Orthorhombic In5GaAsBi5 from first principles

This crystal was built from In5GaSbBi5 (Pmm2; itself made from InBi by substitution) by replacing Sb by As.

Method
We optimised the atoms and lattice with plane-wave PBE+D3(BJ) in VASP, keeping the symmetry. We then ran r2SCAN+D3(BJ) (VASP) on the result.

Computing times, on virtual CPUs of a shared server
Method | k-points | One run
PBE+D3(BJ) (VASP) | 7×7×2 | 3.2 min on 8 CPUs
r2SCAN+D3(BJ) (VASP) | 7×7×2 | 5.2 min on 16 CPUs
One run is the wall time to compute the 12-atom cell from scratch, at fixed geometry with those k-points, plus any analysis of its bands, orbitals and charges, which differs between methods.

The density of states is a broadened average over interpolated bands, and can be 20% or more from the value at the Fermi level itself. A review of the runs doubts the density of states, as the average over energy may be far from the value at the Fermi level itself, and can even change the other way.

Properties
Property | Method and value
Formation energy (eV/atom) | PBE+D3(BJ) gives 0.010
Volume per atom (Å³) | PBE+D3(BJ) gives 27.92
Density of states within 0.4 eV of E_F (states/eV per atom) | PBE+D3(BJ) gives 0.33, r2SCAN+D3(BJ) gives 0.29

It has no band gap in PBE+D3(BJ).

Structure
The crystal is orthorhombic (Pmm2). Its primitive cell in fractional coordinates:
a, b, c = 4.81, 4.807, 14.493 Å; α, β, γ = 90°, 90°, 90°
Ga 0.5 0.5 0.0021
In 0 0 0.0022
In 0.5 0.5 0.3421
In 0 0 0.3422
In 0.5 0.5 0.6616
In 0 0 0.6619
As 0.5 0 0.4511
Bi 0.5 0 0.131
Bi 0 0.5 0.2054
Bi 0 0.5 0.5285
Bi 0.5 0 0.7991
Bi 0 0.5 0.8726